Relaxed structures: CdBr2

A uniaxial stress strained a sheet of CdBr2 in its plane, at right angles to a shortest lattice vector. Positive strain is tensile. The atoms and the rest of the lattice relaxed, so that the only stress is the imposed one.

A sheet of CdBr2, relaxed in BLYP (VASP):
3
Lattice="0 4.1697 0 -3.6111 -2.0849 0 0 0 16.1616" pbc="T T F"
Br -1.204 2.085 6.5
Cd 0 0 8.081
Br -2.407 0 9.661

A sheet of CdBr2, -1% uniaxial strain in its plane, at right angles to a shortest lattice vector, relaxed in r2SCAN (VASP):
3
Lattice="0 4.0261 0 -3.4392 -2.013 0 0 0 16.1616" pbc="T T F"
Br -1.144 2.013 6.507
Cd 0 0 8.081
Br -2.295 0 9.655

A sheet of CdBr2, -1% uniaxial strain in its plane, at right angles to a shortest lattice vector, relaxed in PBEsol (GPAW):
3
Lattice="0 3.976 0 -3.3971 -1.988 0 0 0 16.1616" pbc="T T F"
Br -1.129 1.988 6.517
Cd 0 0 8.081
Br -2.268 0 9.644

A sheet of CdBr2, -1% uniaxial strain in its plane, at right angles to a shortest lattice vector, relaxed in BLYP (VASP):
3
Lattice="0 4.1873 0 -3.5749 -2.0937 0 0 0 16.1616" pbc="T T F"
Br -1.196 2.094 6.494
Cd 0 0 8.081
Br -2.379 0 9.667

A sheet of CdBr2, -1% uniaxial strain in its plane, at right angles to a shortest lattice vector, relaxed in LDA (CP2K):
3
Lattice="0 3.9443 0 -3.3712 -1.9721 0 0 0 16.1616" pbc="T T F"
Br -1.119 1.972 6.509
Cd 0 0 8.081
Br -2.253 0 9.652

A sheet of CdBr2, +1% uniaxial strain in its plane, at right angles to a shortest lattice vector, relaxed in r2SCAN (VASP):
3
Lattice="0 3.9983 0 -3.5087 -1.9992 0 0 0 16.1616" pbc="T T F"
Br -1.171 1.999 6.519
Cd 0 0 8.081
Br -2.338 0 9.642

A sheet of CdBr2, +1% uniaxial strain in its plane, at right angles to a shortest lattice vector, relaxed in PBEsol (GPAW):
3
Lattice="0 3.9495 0 -3.4658 -1.9747 0 0 0 16.1616" pbc="T T F"
Br -1.158 1.975 6.531
Cd 0 0 8.081
Br -2.308 0 9.631

A sheet of CdBr2, +1% uniaxial strain in its plane, at right angles to a shortest lattice vector, relaxed in BLYP (VASP):
3
Lattice="0 4.1521 0 -3.6471 -2.076 0 0 0 16.1616" pbc="T T F"
Br -1.209 2.076 6.505
Cd 0 0 8.081
Br -2.438 0 9.656

A sheet of CdBr2, +1% uniaxial strain in its plane, at right angles to a shortest lattice vector, relaxed in LDA (CP2K):
3
Lattice="0 3.9197 0 -3.4393 -1.9598 0 0 0 16.1616" pbc="T T F"
Br -1.151 1.96 6.523
Cd 0 0 8.081
Br -2.289 0 9.639

A sheet of CdBr2, +2% uniaxial strain in its plane, at right angles to a shortest lattice vector, relaxed in r2SCAN (VASP):
3
Lattice="0 3.9859 0 -3.5435 -1.9929 0 0 0 16.1616" pbc="T T F"
Br -1.183 1.993 6.526
Cd 0 0 8.081
Br -2.361 0 9.636

A sheet of CdBr2, +2% uniaxial strain in its plane, at right angles to a shortest lattice vector, relaxed in PBEsol (GPAW):
3
Lattice="0 3.9375 0 -3.5001 -1.9688 0 0 0 16.1616" pbc="T T F"
Br -1.17 1.969 6.537
Cd 0 0 8.081
Br -2.33 0 9.624

A sheet of CdBr2, +2% uniaxial strain in its plane, at right angles to a shortest lattice vector, relaxed in BLYP (VASP):
3
Lattice="0 4.1363 0 -3.6832 -2.0681 0 0 0 16.1616" pbc="T T F"
Br -1.212 2.068 6.51
Cd 0 0 8.081
Br -2.471 0 9.651

A sheet of CdBr2, +2% uniaxial strain in its plane, at right angles to a shortest lattice vector, relaxed in LDA (CP2K):
3
Lattice="0 3.9086 0 -3.4734 -1.9543 0 0 0 16.1616" pbc="T T F"
Br -1.165 1.954 6.53
Cd 0 0 8.081
Br -2.308 0 9.632

A sheet of CdBr2, +2% uniaxial strain in its plane, at right angles to a shortest lattice vector, other dimensions held, relaxed in r2SCAN (VASP):
3
Lattice="0 4.0114 0 -3.5435 -2.0057 0 0 0 16.1616" pbc="T T F"
Br -1.181 2.006 6.532
Cd 0 0 8.081
Br -2.362 0 9.63

A sheet of CdBr2, +2% uniaxial strain in its plane, at right angles to a shortest lattice vector, other dimensions held, relaxed in PBEsol (GPAW):
3
Lattice="0 3.9623 0 -3.5001 -1.9811 0 0 0 16.1616" pbc="T T F"
Br -1.169 1.981 6.544
Cd 0 0 8.081
Br -2.331 0 9.618

A sheet of CdBr2, +2% uniaxial strain in its plane, at right angles to a shortest lattice vector, other dimensions held, relaxed in BLYP (VASP):
3
Lattice="0 4.1696 0 -3.6832 -2.0848 0 0 0 16.1616" pbc="T T F"
Br -1.215 2.085 6.519
Cd 0 0 8.081
Br -2.468 0 9.643

A sheet of CdBr2, +2% uniaxial strain in its plane, at right angles to a shortest lattice vector, other dimensions held, relaxed in LDA (CP2K):
3
Lattice="0 3.9321 0 -3.4734 -1.966 0 0 0 16.1616" pbc="T T F"
Br -1.163 1.966 6.536
Cd 0 0 8.081
Br -2.311 0 9.625
